Relaxed structures: ZrMnIr

In ZrMnIr, every Zr atom was replaced by Sc, Ti or Hf. Each began in the structure of ZrMnIr, and the atoms and the lattice relaxed within its symmetry.

TiMnIr (Imma), held on the lattice of ZrMnIr, spin-polarized, relaxed in PBEsol (VASP):
{"group": "Imma", "cell": {"a": 4.863, "b": 5.305, "c": 7.185}, "sites": [["Ir", "4a", 0, 0, 0], ["Mn", "4d", 0.25, 0.25, 0.75], ["Ti", "4e", 0, 0.25, 0.3783]]}
